Relaxed structures from a DFT study of Ga on Sb's site in Sb2Se3 (Pnma)

They can include metastable forms and reference structures, such as a clean host or a free molecule. Learned potentials proposed many of the starting structures, and made any amorphous part.

A periodic cell (GaSb47Se72), relaxed in r2SCAN+rVV10:
120
Lattice="0 11.9659 11.609 0 11.9659 -11.609 -12.0115 0 11.609" pbc="T T T"
Se -0.629 10.971 -7.288
Se -0.624 14.953 -7.298
Sb -1.727 8.976 -5.347
Sb -1.716 12.969 -5.341
Sb -6.351 10.952 -3.79
Se -2.528 6.974 -3.551
Se -2.511 10.974 -3.537
Se -2.508 14.958 -3.536
Se -8.522 10.957 -2.22
Sb -0.317 2.992 -1.99
Sb -0.355 6.978 -1.992
Sb -0.339 10.966 -1.975
Sb -0.341 14.952 -1.957
Sb -0.359 18.937 -1.969
Se -5.368 8.958 -1.463
Se -5.358 12.967 -1.471
Se -5.362 16.962 -1.481
Se -1.508 4.977 -0.619
Se -1.519 8.972 -0.616
Se -1.517 12.961 -0.607
Se -1.539 16.944 -0.607
Se -1.533 20.94 -0.614
Sb -7.762 8.931 -0.432
Sb -7.738 12.946 -0.414
Sb -4.227 6.997 0.451
Sb -4.254 10.987 0.464
Sb -4.259 14.991 0.454
Sb -4.288 19.018 0.458
Se -10.461 10.954 0.642
Se -6.607 6.959 1.53
Se -6.629 10.974 1.523
Se -6.636 14.978 1.521
Sb -11.635 12.963 1.987
Se -3.604 21.057 2.218
Se -3.427 4.989 2.265
Se -3.449 8.984 2.263
Se -3.454 12.98 2.267
Se -3.496 16.984 2.271
Se -9.482 8.974 3.553
Se -9.46 12.954 3.56
Se -9.454 16.947 3.564
Sb -5.638 4.95 3.763
Sb -5.628 8.95 3.819
Sb -5.638 12.988 3.808
Sb -5.667 16.971 3.796
Sb -5.698 20.964 3.896
Se -0.618 6.966 4.314
Se -0.622 10.963 4.318
Se -0.628 14.949 4.317
Se -0.633 18.953 4.319
Se -4.444 2.957 5.17
Se -4.452 6.959 5.167
Se -4.45 10.97 5.171
Se -4.479 14.996 5.19
Se -4.511 19 5.17
Se -4.439 22.919 5.226
Sb -10.259 6.981 5.361
Sb -10.257 10.969 5.365
Sb -10.254 14.956 5.362
Sb -10.25 18.941 5.374
Sb -1.715 8.961 6.248
Sb -1.72 4.986 6.255
Sb -1.719 12.952 6.255
Sb -1.726 16.937 6.25
Se -7.531 4.948 6.418
Se -7.535 8.933 6.386
Se -7.506 12.949 6.431
Se -7.525 0.978 6.452
Se -7.541 20.927 6.471
Se -7.612 16.897 6.551
Se -11.358 4.992 7.302
Se -11.357 8.972 7.317
Se -11.346 12.963 7.32
Se -11.35 16.95 7.304
Sb -6.272 10.917 7.661
Sb -6.359 2.976 7.819
Sb -6.351 6.941 7.758
Sb -6.333 14.913 7.844
Sb -6.422 18.899 7.879
Se -2.519 6.974 8.06
Se -2.479 10.944 8.053
Se -2.49 14.962 8.055
Se -8.529 6.969 9.324
Se -8.468 10.989 9.301
Se -8.526 2.977 9.372
Se -8.543 18.896 9.445
Sb -0.312 10.943 9.631
Se -8.386 14.657 9.649
Se -5.012 12.97 9.86
Se -5.359 8.962 10.092
Se -5.35 16.937 10.159
Ga -7.248 12.675 10.625
Se -1.459 12.953 10.995
Sb -7.77 9.013 11.107
Sb -7.749 5.009 11.162
Sb -7.665 16.799 11.35
Sb -4.28 11.047 11.9
Sb -4.186 14.976 12.063
Se -10.45 2.992 12.246
Se -10.458 6.986 12.233
Se -10.446 10.966 12.228
Se -10.464 14.97 12.258
Se -10.481 18.942 12.252
Se -6.814 11.317 12.7
Se -6.673 7.019 13.101
Se -6.562 14.914 13.122
Sb -11.623 4.994 13.604
Sb -11.631 8.987 13.588
Sb -11.619 12.959 13.602
Sb -11.663 16.947 13.603
Sb -11.66 20.934 13.61
Se -3.47 12.928 13.835
Se -9.467 8.977 15.17
Se -9.458 12.958 15.18
Se -9.482 16.948 15.166
Sb -5.6 12.956 15.466
Sb -10.25 10.959 16.979
Sb -10.254 14.951 16.977
Se -11.347 8.956 18.919
Se -11.352 12.958 18.925

A periodic cell (GaSb23Se36), relaxed in r2SCAN+rVV10:
60
Lattice="0 0 -11.609 0 -11.9659 0 -12.0115 0 0" pbc="T T T"
Sb -4.254 -0.94 -11.257
Sb -4.225 -8.959 -11.248
Sb -4.306 -4.942 -11.149
Se -10.516 -5.025 -10.966
Se -10.475 -1.058 -10.95
Se -10.462 -9.003 -10.948
Se -6.752 -0.734 -10.407
Se -6.666 -9.12 -10.289
Se -6.672 -4.987 -10.065
Sb -11.659 -11.003 -9.613
Sb -11.696 -7.026 -9.627
Sb -11.719 -3.022 -9.631
Se -3.461 -10.965 -9.392
Se -3.507 -6.995 -9.363
Se -3.576 -2.914 -9.36
Se -9.5 -10.982 -8.033
Se -9.534 -6.987 -8.043
Se -9.549 -3.008 -8.05
Sb -5.615 -10.937 -7.786
Sb -5.676 -6.98 -7.842
Sb -5.721 -2.96 -7.754
Se -0.661 -8.977 -7.275
Se -0.671 -4.988 -7.27
Se -0.663 -0.985 -7.272
Se -4.571 -4.953 -6.466
Se -4.485 -8.948 -6.416
Se -4.485 -0.97 -6.405
Sb -10.284 -8.986 -6.24
Sb -10.293 -4.998 -6.241
Sb -10.285 -1.021 -6.241
Sb -1.76 -6.964 -5.351
Sb -1.747 -10.948 -5.336
Sb -1.757 -2.969 -5.349
Se -7.534 -10.996 -5.18
Se -7.635 -7.067 -5.092
Se -7.609 -2.989 -5.147
Se -11.376 -10.969 -4.29
Se -11.392 -6.972 -4.306
Se -11.387 -3 -4.304
Sb -6.371 -9.027 -3.789
Sb -6.493 -5.03 -3.753
Sb -6.358 -1.022 -3.844
Se -2.489 -8.951 -3.531
Se -2.55 -4.971 -3.547
Se -2.471 -0.99 -3.532
Se -8.617 -4.997 -2.204
Se -8.46 -0.849 -2.117
Se -8.426 -9.23 -2.017
Sb -0.316 -8.927 -1.976
Sb -0.384 -4.954 -1.977
Sb -0.299 -0.974 -1.966
Se -5.013 -10.956 -1.698
Se -5.385 -6.958 -1.48
Se -5.392 -3.014 -1.497
Ga -7.204 -11.059 -0.757
Se -1.456 -10.932 -0.603
Se -1.557 -6.951 -0.621
Se -1.555 -2.94 -0.621
Sb -7.786 -2.949 -0.447
Sb -7.74 -7.085 -0.349

A periodic cell (GaSb23Se36), relaxed in HSE06:
60
Lattice="0 0 -11.609 0 -11.9659 0 -12.0115 0 0" pbc="T T T"
Sb -4.309 -0.889 -11.296
Sb -4.211 -8.911 -11.164
Sb -4.299 -4.886 -11.167
Se -10.475 -9.006 -10.924
Se -10.497 -5.031 -10.941
Se -10.485 -1.065 -10.945
Se -6.799 -0.635 -10.496
Se -6.56 -8.977 -10.09
Se -6.643 -4.992 -10.092
Sb -11.627 -11.015 -9.609
Sb -11.651 -7.024 -9.606
Sb -11.667 -3.034 -9.613
Se -3.491 -10.981 -9.397
Se -3.458 -6.944 -9.365
Se -3.631 -2.867 -9.41
Se -9.519 -10.996 -8
Se -9.532 -7 -8.009
Se -9.554 -3.015 -8.017
Sb -5.631 -6.994 -7.903
Sb -5.588 -10.923 -7.776
Sb -5.679 -2.987 -7.72
Se -0.643 -8.983 -7.26
Se -0.644 -4.993 -7.257
Se -0.644 -1.002 -7.257
Se -4.53 -4.939 -6.466
Se -4.502 -8.954 -6.429
Se -4.486 -0.985 -6.406
Sb -10.294 -8.999 -6.233
Sb -10.298 -5.013 -6.225
Sb -10.295 -1.03 -6.233
Sb -1.733 -6.97 -5.363
Sb -1.729 -2.983 -5.352
Sb -1.723 -10.958 -5.342
Se -7.515 -11.027 -5.15
Se -7.579 -3.067 -5.177
Se -7.649 -7.099 -5.039
Se -11.382 -10.979 -4.301
Se -11.394 -6.985 -4.324
Se -11.388 -3.014 -4.305
Sb -6.343 -1.086 -3.918
Sb -6.49 -5.08 -3.765
Sb -6.409 -9.062 -3.716
Se -2.471 -8.961 -3.564
Se -2.519 -4.984 -3.569
Se -2.465 -1 -3.561
Se -8.48 -1.009 -2.252
Se -8.561 -5.03 -2.164
Sb -0.356 -8.943 -1.981
Sb -0.402 -4.96 -1.994
Sb -0.345 -0.983 -1.984
Se -8.39 -9.291 -1.913
Se -5.012 -10.957 -1.732
Se -5.399 -3.016 -1.474
Se -5.387 -6.985 -1.436
Ga -7.236 -11.276 -0.961
Se -1.464 -10.944 -0.619
Se -1.53 -6.961 -0.628
Se -1.537 -2.959 -0.633
Sb -7.794 -3 -0.49
Sb -7.669 -7.097 -0.246

A periodic cell (GaSb23Se36, charge -1, net moment 1 μB), relaxed in HSE06:
60
Lattice="0 0 -11.609 0 -11.9659 0 -12.0115 0 0" pbc="T T T"
Sb -4.315 -9.003 -11.27
Sb -4.311 -0.935 -11.258
Sb -4.274 -4.964 -11.112
Se -10.471 -9.001 -10.934
Se -10.51 -5.029 -10.946
Se -10.48 -1.057 -10.93
Se -6.654 -9.049 -10.193
Se -6.651 -0.905 -10.19
Se -6.624 -4.984 -10.085
Sb -11.628 -11.007 -9.612
Sb -11.663 -7.023 -9.612
Sb -11.67 -3.03 -9.609
Se -3.484 -10.957 -9.425
Se -3.479 -6.976 -9.393
Se -3.496 -2.97 -9.385
Se -9.525 -10.985 -8.001
Se -9.541 -6.996 -8.018
Se -9.547 -3.017 -8.017
Sb -5.566 -10.938 -7.808
Sb -5.597 -6.969 -7.845
Sb -5.615 -2.949 -7.828
Se -0.647 -8.983 -7.257
Se -0.646 -0.991 -7.263
Se -0.655 -4.987 -7.244
Se -4.465 -8.947 -6.44
Se -4.539 -4.952 -6.438
Se -4.473 -0.964 -6.439
Sb -10.293 -8.993 -6.232
Sb -10.293 -5.013 -6.235
Sb -10.296 -1.028 -6.233
Sb -1.743 -6.964 -5.361
Sb -1.746 -2.967 -5.357
Sb -1.739 -10.945 -5.349
Se -7.569 -10.991 -5.152
Se -7.584 -7.022 -5.16
Se -7.591 -3 -5.156
Se -11.383 -10.974 -4.321
Se -11.395 -6.981 -4.322
Se -11.394 -3.001 -4.327
Sb -6.467 -9.009 -3.754
Sb -6.489 -5.012 -3.816
Sb -6.472 -1.008 -3.755
Se -2.491 -8.964 -3.561
Se -2.503 -4.974 -3.577
Se -2.491 -0.982 -3.561
Se -8.555 -4.983 -2.187
Se -8.516 -9.074 -2.116
Se -8.513 -0.902 -2.109
Sb -0.349 -8.94 -2.008
Sb -0.378 -4.956 -1.999
Sb -0.35 -0.974 -2.006
Se -5.203 -10.96 -1.568
Se -5.407 -6.974 -1.487
Se -5.404 -2.989 -1.484
Se -1.521 -6.955 -0.651
Se -1.467 -10.938 -0.634
Se -1.522 -2.954 -0.647
Ga -7.457 -10.973 -0.547
Sb -7.75 -7.057 -0.423
Sb -7.744 -2.925 -0.419

A periodic cell (GaSb23Se36, charge -2), relaxed in HSE06:
60
Lattice="0 0 -11.609 0 -11.9659 0 -12.0115 0 0" pbc="T T T"
Sb -4.394 -9.06 -11.331
Sb -4.388 -0.902 -11.312
Sb -4.212 -4.974 -11.05
Se -10.447 -8.988 -10.918
Se -10.475 -5.019 -10.944
Se -10.436 -1.046 -10.916
Se -6.569 -4.985 -10.064
Se -6.601 -8.911 -10.047
Se -6.603 -1.048 -10.046
Sb -11.614 -10.999 -9.621
Sb -11.667 -7.008 -9.632
Sb -11.662 -3.02 -9.642
Se -3.478 -10.962 -9.469
Se -3.372 -6.95 -9.394
Se -3.383 -3.009 -9.387
Se -9.51 -10.977 -8.012
Se -9.549 -6.977 -8.021
Se -9.55 -3.021 -8.02
Sb -5.5 -6.966 -7.878
Sb -5.517 -2.958 -7.872
Sb -5.539 -10.944 -7.848
Se -0.629 -8.969 -7.265
Se -0.626 -0.991 -7.269
Se -0.637 -4.979 -7.23
Se -4.43 -0.952 -6.455
Se -4.427 -8.972 -6.45
Se -4.443 -4.954 -6.392
Sb -10.277 -8.988 -6.233
Sb -10.268 -5.003 -6.222
Sb -10.277 -1.017 -6.235
Sb -1.744 -10.94 -5.364
Sb -1.737 -6.939 -5.384
Sb -1.736 -2.981 -5.389
Se -7.524 -7.005 -5.229
Se -7.525 -3.036 -5.226
Se -7.606 -10.999 -5.139
Se -11.385 -10.965 -4.33
Se -11.393 -6.989 -4.322
Se -11.391 -2.975 -4.325
Sb -6.409 -5.021 -3.899
Sb -6.529 -9.001 -3.727
Sb -6.521 -1.031 -3.735
Se -2.472 -8.961 -3.567
Se -2.462 -4.966 -3.571
Se -2.472 -0.976 -3.569
Se -8.628 -8.916 -2.215
Se -8.519 -4.993 -2.243
Se -8.612 -1.074 -2.22
Sb -0.338 -8.94 -2.017
Sb -0.329 -4.949 -2.005
Sb -0.342 -0.962 -2.021
Se -5.406 -7 -1.524
Se -5.401 -2.98 -1.519
Se -5.451 -10.97 -1.41
Se -1.489 -6.941 -0.666
Se -1.49 -2.954 -0.66
Se -1.461 -10.932 -0.636
Sb -7.76 -7.037 -0.504
Sb -7.757 -2.96 -0.508
Ga -7.961 -10.976 -0.201

A periodic cell (GaSb23Se36), relaxed in DD-RSH-CAM:
60
Lattice="0 0 -11.609 0 -11.9659 0 -12.0115 0 0" pbc="T T T"
Sb -4.302 -0.895 -11.294
Sb -4.206 -8.913 -11.162
Sb -4.294 -4.888 -11.167
Se -10.484 -1.069 -10.952
Se -10.473 -9.008 -10.932
Se -10.497 -5.033 -10.949
Se -6.799 -0.646 -10.486
Se -6.565 -8.979 -10.085
Se -6.647 -4.99 -10.086
Sb -11.637 -11.017 -9.613
Sb -11.662 -7.026 -9.61
Sb -11.68 -3.036 -9.617
Se -3.483 -10.984 -9.389
Se -3.452 -6.945 -9.359
Se -3.621 -2.868 -9.402
Se -9.513 -10.996 -8.007
Se -9.528 -7.001 -8.017
Se -9.551 -3.015 -8.024
Sb -5.639 -6.994 -7.902
Sb -5.598 -10.921 -7.773
Sb -5.688 -2.989 -7.715
Se -0.646 -8.983 -7.264
Se -0.647 -4.993 -7.262
Se -0.648 -1.001 -7.262
Se -4.528 -4.939 -6.458
Se -4.499 -8.952 -6.422
Se -4.484 -0.984 -6.398
Sb -10.288 -8.999 -6.234
Sb -10.292 -5.013 -6.226
Sb -10.29 -1.029 -6.234
Sb -1.739 -6.97 -5.363
Sb -1.735 -2.983 -5.352
Sb -1.728 -10.958 -5.342
Se -7.516 -11.027 -5.159
Se -7.58 -3.066 -5.184
Se -7.648 -7.097 -5.053
Se -11.378 -10.979 -4.296
Se -11.391 -6.985 -4.32
Se -11.384 -3.014 -4.3
Sb -6.333 -1.084 -3.92
Sb -6.482 -5.081 -3.769
Sb -6.401 -9.059 -3.723
Se -2.473 -8.96 -3.557
Se -2.523 -4.984 -3.562
Se -2.467 -1 -3.555
Se -8.488 -1.007 -2.254
Se -8.567 -5.034 -2.17
Sb -0.343 -8.942 -1.978
Sb -0.391 -4.96 -1.992
Sb -0.332 -0.982 -1.981
Se -8.403 -9.282 -1.926
Se -5.012 -10.957 -1.738
Se -5.396 -3.016 -1.48
Se -5.384 -6.984 -1.442
Ga -7.246 -11.267 -0.952
Se -1.464 -10.942 -0.612
Se -1.532 -6.959 -0.621
Se -1.538 -2.957 -0.626
Sb -7.798 -2.999 -0.486
Sb -7.678 -7.094 -0.253

A periodic cell (GaSb23Se36, charge -1, net moment 1 μB), relaxed in DD-RSH-CAM:
60
Lattice="0 0 -11.609 0 -11.9659 0 -12.0115 0 0" pbc="T T T"
Sb -4.309 -9.002 -11.268
Sb -4.303 -0.937 -11.257
Sb -4.268 -4.965 -11.118
Se -10.506 -5.03 -10.955
Se -10.466 -9.004 -10.942
Se -10.474 -1.058 -10.938
Se -6.659 -9.056 -10.186
Se -6.654 -0.898 -10.184
Se -6.623 -4.984 -10.074
Sb -11.638 -11.009 -9.623
Sb -11.674 -7.024 -9.624
Sb -11.681 -3.031 -9.62
Se -3.481 -10.957 -9.416
Se -3.476 -6.975 -9.386
Se -3.495 -2.972 -9.377
Se -9.528 -10.984 -8.008
Se -9.544 -6.996 -8.025
Se -9.551 -3.017 -8.024
Sb -5.573 -10.937 -7.797
Sb -5.606 -6.973 -7.837
Sb -5.624 -2.947 -7.818
Se -0.646 -8.983 -7.269
Se -0.654 -4.987 -7.255
Se -0.645 -0.991 -7.274
Se -4.463 -8.947 -6.428
Se -4.534 -4.952 -6.432
Se -4.472 -0.963 -6.428
Sb -10.288 -8.992 -6.227
Sb -10.287 -5.012 -6.23
Sb -10.29 -1.027 -6.228
Sb -1.745 -10.946 -5.354
Sb -1.749 -6.964 -5.366
Sb -1.752 -2.967 -5.361
Se -7.572 -10.991 -5.163
Se -7.586 -7.024 -5.171
Se -7.595 -3.002 -5.165
Se -11.384 -10.974 -4.309
Se -11.397 -6.981 -4.31
Se -11.395 -3 -4.315
Sb -6.46 -9.011 -3.763
Sb -6.481 -5.013 -3.828
Sb -6.465 -1.006 -3.765
Se -2.488 -8.963 -3.554
Se -2.501 -4.973 -3.571
Se -2.487 -0.983 -3.554
Se -8.558 -4.983 -2.196
Se -8.517 -9.079 -2.12
Se -8.513 -0.895 -2.112
Sb -0.338 -8.939 -1.998
Sb -0.367 -4.955 -1.988
Sb -0.339 -0.974 -1.996
Se -5.2 -10.96 -1.578
Se -5.409 -6.975 -1.497
Se -5.406 -2.988 -1.494
Se -1.471 -10.937 -0.625
Se -1.525 -6.954 -0.643
Se -1.525 -2.953 -0.639
Ga -7.459 -10.971 -0.545
Sb -7.757 -7.054 -0.42
Sb -7.752 -2.928 -0.415

A periodic cell (GaSb23Se36, charge -2), relaxed in DD-RSH-CAM:
60
Lattice="0 0 -11.609 0 -11.9659 0 -12.0115 0 0" pbc="T T T"
Sb -4.386 -9.054 -11.315
Sb -4.382 -0.906 -11.297
Sb -4.214 -4.974 -11.082
Se -10.476 -5.022 -10.958
Se -10.434 -8.999 -10.925
Se -10.424 -1.043 -10.92
Se -6.569 -4.986 -10.061
Se -6.614 -8.92 -10.043
Se -6.619 -1.036 -10.044
Sb -11.676 -3.023 -9.652
Sb -11.628 -11.002 -9.631
Sb -11.679 -7.011 -9.642
Se -3.469 -10.96 -9.453
Se -3.384 -6.965 -9.405
Se -3.397 -2.997 -9.395
Se -9.516 -10.978 -8.017
Se -9.549 -6.98 -8.031
Se -9.547 -3.017 -8.032
Sb -5.516 -6.974 -7.868
Sb -5.536 -2.953 -7.863
Sb -5.544 -10.947 -7.834
Se -0.63 -8.968 -7.272
Se -0.627 -0.988 -7.278
Se -0.64 -4.979 -7.235
Se -4.42 -8.972 -6.442
Se -4.435 -4.953 -6.395
Se -4.423 -0.955 -6.447
Sb -10.269 -8.986 -6.233
Sb -10.262 -5 -6.229
Sb -10.27 -1.019 -6.236
Sb -1.746 -10.941 -5.362
Sb -1.739 -6.941 -5.378
Sb -1.737 -2.98 -5.385
Se -7.529 -7.01 -5.233
Se -7.533 -3.032 -5.229
Se -7.602 -11.001 -5.147
Se -11.376 -10.966 -4.322
Se -11.383 -6.987 -4.313
Se -11.382 -2.977 -4.315
Sb -6.399 -5.019 -3.915
Sb -6.52 -9.009 -3.724
Sb -6.513 -1.023 -3.728
Se -2.467 -8.96 -3.557
Se -2.457 -4.964 -3.563
Se -2.467 -0.976 -3.558
Se -8.534 -4.993 -2.257
Se -8.627 -8.927 -2.211
Se -8.611 -1.058 -2.214
Sb -0.318 -8.941 -2.013
Sb -0.307 -4.949 -2.002
Sb -0.321 -0.958 -2.016
Se -5.411 -6.996 -1.526
Se -5.402 -2.982 -1.52
Se -5.478 -10.97 -1.423
Se -1.483 -6.94 -0.66
Se -1.481 -2.953 -0.654
Se -1.462 -10.93 -0.629
Sb -7.773 -7.025 -0.494
Sb -7.767 -2.972 -0.5
Ga -7.969 -10.973 -0.218
